Relaxed structures from a DFT study of Ti on Si's site in Si (Fd-3m); neutral

They can include metastable forms, forms that only their symmetry keeps from distorting, and reference structures, such as a clean host or a free molecule. Many lattices were held, and may come from another functional.

A supercell with the defect (63 Si and 1 Ti atoms), relaxed in r2SCAN:
64
Lattice="0 0 10.8796 0 -10.8796 0 10.8796 0 0" pbc="T T T"
Ti 0.677 -10.203 0.69
Si 6.119 -10.2 0.686
Si 3.42 -7.46 0.69
Si 8.817 -7.459 0.682
Si 0.679 -4.761 0.686
Si 6.119 -4.761 0.686
Si 3.421 -2.062 0.682
Si 8.817 -2.062 0.69
Si 4.762 -8.841 2.046
Si 2.039 -6.118 2.046
Si 7.468 -6.11 2.045
Si 4.77 -3.412 2.045
Si 10.199 -3.403 2.046
Si 7.476 -0.68 2.046
Si 10.117 -8.758 2.128
Si 2.122 -0.763 2.128
Si 3.421 -10.196 3.428
Si 8.817 -10.205 3.428
Si 0.684 -7.459 3.427
Si 6.12 -7.481 3.405
Si 3.399 -4.76 3.405
Si 8.839 -4.761 3.405
Si 0.675 -2.062 3.428
Si 6.118 -2.04 3.405
Si 2.039 -8.841 4.769
Si 7.468 -8.841 4.777
Si 4.759 -6.121 4.765
Si 10.2 -6.11 4.777
Si 2.038 -3.412 4.777
Si 7.48 -3.4 4.765
Si 4.77 -0.68 4.777
Si 10.199 -0.681 4.769
Si 0.679 -10.2 6.126
Si 6.119 -10.2 6.126
Si 3.399 -7.481 6.127
Si 8.839 -7.481 6.125
Si 0.679 -4.761 6.126
Si 6.119 -4.761 6.125
Si 3.399 -2.04 6.125
Si 8.839 -2.04 6.126
Si 4.77 -8.841 7.475
Si 10.199 -8.841 7.483
Si 2.038 -6.11 7.475
Si 7.479 -6.121 7.486
Si 4.759 -3.4 7.486
Si 10.2 -3.412 7.475
Si 2.039 -0.681 7.483
Si 7.468 -0.68 7.475
Si 3.42 -10.205 8.825
Si 8.818 -10.196 8.824
Si 0.675 -7.46 8.825
Si 6.118 -7.481 8.846
Si 3.399 -4.762 8.846
Si 8.839 -4.76 8.846
Si 0.684 -2.062 8.824
Si 6.12 -2.04 8.846
Si 2.119 -8.761 10.126
Si 10.117 -0.763 10.124
Si 7.476 -8.841 10.206
Si 4.77 -6.11 10.207
Si 10.199 -6.118 10.206
Si 2.039 -3.404 10.206
Si 7.468 -3.412 10.207
Si 4.762 -0.681 10.206

A supercell with the defect (215 Si and 1 Ti atoms), relaxed in r2SCAN:
216
Lattice="0 0 16.3194 0 -16.3194 0 16.3194 0 0" pbc="T T T"
Ti 0.68 -15.64 0.68
Si 6.123 -15.64 0.68
Si 11.557 -15.64 0.68
Si 3.426 -12.894 0.684
Si 8.84 -12.919 0.68
Si 14.254 -12.894 0.676
Si 0.68 -10.197 0.68
Si 6.132 -10.188 0.681
Si 11.548 -10.188 0.678
Si 3.401 -7.48 0.68
Si 8.84 -7.48 0.68
Si 14.279 -7.48 0.68
Si 0.68 -4.763 0.68
Si 6.132 -4.772 0.678
Si 11.548 -4.772 0.681
Si 3.426 -2.066 0.676
Si 14.254 -2.066 0.684
Si 8.84 -2.041 0.68
Si 4.764 -14.279 2.04
Si 10.198 -14.279 2.041
Si 2.04 -11.555 2.04
Si 7.481 -11.558 2.041
Si 12.901 -11.541 2.039
Si 4.761 -8.837 2.041
Si 10.194 -8.834 2.042
Si 15.639 -8.838 2.041
Si 2.04 -6.121 2.041
Si 7.485 -6.125 2.042
Si 12.917 -6.121 2.041
Si 4.778 -3.418 2.039
Si 10.197 -3.401 2.041
Si 15.639 -3.404 2.04
Si 7.481 -0.68 2.041
Si 12.915 -0.68 2.04
Si 15.555 -14.195 2.125
Si 2.124 -0.764 2.125
Si 3.426 -15.636 3.425
Si 8.84 -15.64 3.401
Si 14.254 -15.644 3.425
Si 0.684 -12.894 3.425
Si 6.122 -12.919 3.4
Si 11.559 -12.919 3.4
Si 3.401 -10.198 3.4
Si 8.84 -10.199 3.401
Si 14.279 -10.199 3.4
Si 0.68 -7.48 3.401
Si 6.121 -7.48 3.401
Si 11.559 -7.48 3.401
Si 3.401 -4.761 3.4
Si 8.84 -4.761 3.401
Si 14.279 -4.762 3.4
Si 0.676 -2.066 3.425
Si 6.121 -2.041 3.4
Si 11.558 -2.041 3.4
Si 2.04 -14.279 4.765
Si 7.481 -14.279 4.762
Si 12.901 -14.281 4.778
Si 4.759 -11.56 4.76
Si 10.199 -11.558 4.761
Si 15.64 -11.541 4.778
Si 2.04 -8.837 4.762
Si 7.479 -8.84 4.761
Si 12.918 -8.839 4.761
Si 4.76 -6.12 4.761
Si 10.2 -6.119 4.761
Si 15.638 -6.121 4.762
Si 2.038 -3.418 4.778
Si 7.479 -3.401 4.761
Si 12.92 -3.399 4.76
Si 4.778 -0.678 4.778
Si 10.197 -0.68 4.762
Si 15.639 -0.68 4.765
Si 0.68 -15.64 6.122
Si 6.132 -15.638 6.132
Si 11.548 -15.641 6.132
Si 3.401 -12.919 6.122
Si 8.84 -12.918 6.12
Si 14.279 -12.919 6.121
Si 0.682 -10.188 6.132
Si 6.12 -10.2 6.119
Si 11.56 -10.2 6.12
Si 3.402 -7.48 6.12
Si 8.84 -7.48 6.12
Si 14.278 -7.48 6.12
Si 0.679 -4.772 6.132
Si 6.12 -4.76 6.12
Si 11.56 -4.76 6.119
Si 3.401 -2.041 6.121
Si 8.84 -2.042 6.12
Si 14.279 -2.041 6.122
Si 4.761 -14.279 7.482
Si 10.194 -14.277 7.485
Si 15.639 -14.279 7.481
Si 2.04 -11.558 7.482
Si 7.479 -11.558 7.48
Si 12.918 -11.558 7.48
Si 4.761 -8.84 7.48
Si 10.199 -8.839 7.48
Si 15.637 -8.834 7.485
Si 2.041 -6.125 7.485
Si 7.48 -6.12 7.48
Si 12.918 -6.119 7.48
Si 4.76 -3.401 7.48
Si 10.2 -3.401 7.48
Si 15.638 -3.401 7.482
Si 2.04 -0.68 7.481
Si 7.485 -0.682 7.485
Si 12.917 -0.68 7.482
Si 3.401 -15.64 8.839
Si 8.84 -15.64 8.839
Si 14.279 -15.64 8.839
Si 0.68 -12.919 8.839
Si 6.121 -12.918 8.84
Si 11.559 -12.918 8.839
Si 3.402 -10.199 8.84
Si 8.84 -10.2 8.839
Si 14.278 -10.199 8.839
Si 0.68 -7.48 8.839
Si 6.12 -7.48 8.839
Si 11.559 -7.48 8.839
Si 3.402 -4.761 8.839
Si 8.84 -4.76 8.839
Si 14.278 -4.761 8.84
Si 0.68 -2.041 8.839
Si 6.121 -2.042 8.839
Si 11.559 -2.042 8.84
Si 2.04 -14.279 10.199
Si 7.485 -14.277 10.194
Si 12.917 -14.279 10.198
Si 4.76 -11.558 10.2
Si 10.2 -11.558 10.2
Si 15.638 -11.558 10.198
Si 2.041 -8.834 10.194
Si 7.48 -8.839 10.2
Si 12.918 -8.84 10.2
Si 4.761 -6.119 10.2
Si 10.199 -6.12 10.2
Si 15.637 -6.125 10.194
Si 2.04 -3.401 10.198
Si 7.479 -3.401 10.2
Si 12.918 -3.401 10.2
Si 4.761 -0.68 10.198
Si 10.194 -0.682 10.194
Si 15.639 -0.68 10.199
Si 6.132 -15.641 11.547
Si 11.548 -15.638 11.547
Si 0.679 -10.188 11.547
Si 0.682 -4.772 11.547
Si 0.68 -15.64 11.557
Si 3.401 -12.919 11.558
Si 8.84 -12.918 11.559
Si 14.279 -12.919 11.557
Si 6.12 -10.2 11.559
Si 11.56 -10.2 11.56
Si 3.402 -7.48 11.559
Si 8.84 -7.48 11.559
Si 14.278 -7.48 11.559
Si 6.12 -4.76 11.56
Si 11.56 -4.76 11.559
Si 3.401 -2.041 11.557
Si 8.84 -2.042 11.559
Si 14.279 -2.041 11.558
Si 4.778 -14.281 12.901
Si 10.197 -14.279 12.918
Si 15.639 -14.279 12.915
Si 7.479 -11.558 12.919
Si 12.92 -11.56 12.92
Si 2.038 -11.541 12.901
Si 4.76 -8.839 12.919
Si 10.2 -8.84 12.919
Si 15.638 -8.837 12.918
Si 2.04 -6.121 12.918
Si 7.479 -6.119 12.919
Si 12.918 -6.12 12.919
Si 4.759 -3.399 12.92
Si 10.199 -3.401 12.919
Si 15.64 -3.418 12.901
Si 2.04 -0.68 12.915
Si 7.481 -0.68 12.918
Si 12.901 -0.678 12.901
Si 3.426 -15.644 14.254
Si 8.84 -15.64 14.278
Si 14.254 -15.636 14.254
Si 0.676 -12.894 14.254
Si 6.121 -12.919 14.279
Si 11.558 -12.919 14.279
Si 3.401 -10.199 14.279
Si 8.84 -10.199 14.278
Si 14.279 -10.198 14.279
Si 0.68 -7.48 14.278
Si 6.121 -7.48 14.278
Si 11.559 -7.48 14.278
Si 3.401 -4.762 14.279
Si 8.84 -4.761 14.278
Si 14.279 -4.761 14.279
Si 0.684 -2.066 14.254
Si 6.122 -2.041 14.279
Si 11.559 -2.041 14.279
Si 7.481 -14.279 15.639
Si 12.915 -14.279 15.64
Si 2.124 -14.195 15.555
Si 10.197 -11.558 15.639
Si 15.639 -11.555 15.64
Si 4.778 -11.541 15.641
Si 2.04 -8.838 15.639
Si 7.485 -8.834 15.638
Si 12.917 -8.837 15.639
Si 4.761 -6.121 15.639
Si 10.194 -6.125 15.638
Si 15.639 -6.121 15.639
Si 2.04 -3.404 15.64
Si 7.481 -3.401 15.639
Si 12.901 -3.418 15.641
Si 15.555 -0.764 15.555
Si 4.764 -0.68 15.64
Si 10.198 -0.68 15.639

A supercell with the defect (63 Si and 1 Ti atoms), relaxed in HSE06 with r2SCAN's correction to the forces for the k-mesh:
64
Lattice="0 0 10.8634 0 -10.8634 0 10.8634 0 0" pbc="T T T"
Ti 0.68 -10.185 0.678
Si 6.112 -10.185 0.678
Si 3.418 -7.448 0.683
Si 8.806 -7.448 0.673
Si 0.68 -4.754 0.678
Si 6.112 -4.754 0.678
Si 3.418 -2.06 0.673
Si 8.806 -2.06 0.683
Si 4.754 -8.826 2.038
Si 2.036 -6.107 2.038
Si 7.457 -6.099 2.037
Si 4.763 -3.405 2.037
Si 10.184 -3.397 2.038
Si 7.465 -0.678 2.038
Si 10.103 -8.745 2.119
Si 2.117 -0.759 2.119
Si 3.418 -10.181 3.416
Si 8.806 -10.19 3.416
Si 6.113 -7.47 3.393
Si 0.685 -7.448 3.416
Si 3.395 -4.753 3.393
Si 8.828 -4.755 3.393
Si 0.675 -2.06 3.416
Si 6.111 -2.038 3.393
Si 2.036 -8.826 4.757
Si 7.457 -8.826 4.765
Si 4.751 -6.11 4.753
Si 10.184 -6.099 4.765
Si 2.035 -3.405 4.765
Si 7.468 -3.393 4.753
Si 4.763 -0.677 4.765
Si 10.184 -0.678 4.757
Si 0.68 -10.185 6.11
Si 6.112 -10.185 6.11
Si 3.395 -7.47 6.11
Si 8.828 -7.47 6.109
Si 0.68 -4.754 6.11
Si 6.112 -4.754 6.11
Si 3.395 -2.038 6.109
Si 8.828 -2.038 6.11
Si 4.763 -8.826 7.459
Si 10.184 -8.826 7.467
Si 2.035 -6.099 7.459
Si 7.468 -6.11 7.47
Si 4.751 -3.393 7.47
Si 10.184 -3.405 7.459
Si 2.036 -0.678 7.467
Si 7.457 -0.677 7.459
Si 3.418 -10.19 8.803
Si 8.806 -10.181 8.803
Si 6.111 -7.47 8.826
Si 0.675 -7.448 8.803
Si 3.395 -4.755 8.826
Si 8.828 -4.753 8.826
Si 0.685 -2.06 8.803
Si 6.113 -2.038 8.826
Si 2.117 -8.745 10.105
Si 10.103 -0.759 10.105
Si 7.465 -8.826 10.186
Si 4.763 -6.099 10.186
Si 10.184 -6.107 10.186
Si 2.036 -3.397 10.186
Si 7.457 -3.405 10.186
Si 4.754 -0.678 10.186

A supercell with the defect (63 Si and 1 Ti atoms), relaxed in PBEsol with r2SCAN's correction to the forces for the k-mesh:
64
Lattice="0 0 10.8716 0 -10.8716 0 10.8716 0 0" pbc="T T T"
Ti 0.68 -10.193 0.679
Si 6.116 -10.193 0.679
Si 3.419 -7.454 0.685
Si 8.813 -7.454 0.672
Si 0.68 -4.757 0.679
Si 6.116 -4.757 0.679
Si 3.419 -2.06 0.672
Si 8.813 -2.06 0.685
Si 4.758 -8.833 2.039
Si 2.037 -6.111 2.039
Si 7.463 -6.104 2.039
Si 4.766 -3.407 2.039
Si 10.191 -3.4 2.039
Si 7.47 -0.678 2.039
Si 10.115 -8.756 2.115
Si 2.114 -0.755 2.115
Si 3.419 -10.187 3.417
Si 8.813 -10.199 3.417
Si 0.687 -7.454 3.417
Si 6.117 -7.476 3.396
Si 3.398 -4.756 3.396
Si 8.835 -4.758 3.396
Si 0.674 -2.06 3.417
Si 6.115 -2.039 3.396
Si 2.037 -8.833 4.76
Si 7.463 -8.833 4.767
Si 4.755 -6.115 4.757
Si 10.192 -6.104 4.767
Si 2.037 -3.407 4.767
Si 7.474 -3.396 4.757
Si 4.766 -0.678 4.767
Si 10.191 -0.678 4.76
Si 0.68 -10.193 6.114
Si 6.116 -10.193 6.114
Si 3.398 -7.476 6.115
Si 8.835 -7.476 6.113
Si 0.68 -4.757 6.114
Si 6.116 -4.757 6.114
Si 3.398 -2.039 6.113
Si 8.835 -2.039 6.115
Si 4.766 -8.833 7.465
Si 10.191 -8.833 7.472
Si 2.037 -6.104 7.465
Si 7.474 -6.115 7.475
Si 4.755 -3.396 7.475
Si 10.192 -3.407 7.465
Si 2.037 -0.678 7.472
Si 7.463 -0.678 7.465
Si 3.419 -10.199 8.812
Si 8.813 -10.187 8.812
Si 0.674 -7.454 8.812
Si 6.115 -7.476 8.833
Si 3.398 -4.758 8.833
Si 8.835 -4.756 8.833
Si 0.687 -2.06 8.812
Si 6.117 -2.039 8.833
Si 2.114 -8.756 10.117
Si 10.115 -0.755 10.117
Si 7.47 -8.833 10.193
Si 4.766 -6.104 10.194
Si 10.191 -6.111 10.193
Si 2.037 -3.4 10.193
Si 7.463 -3.407 10.194
Si 4.758 -0.678 10.193
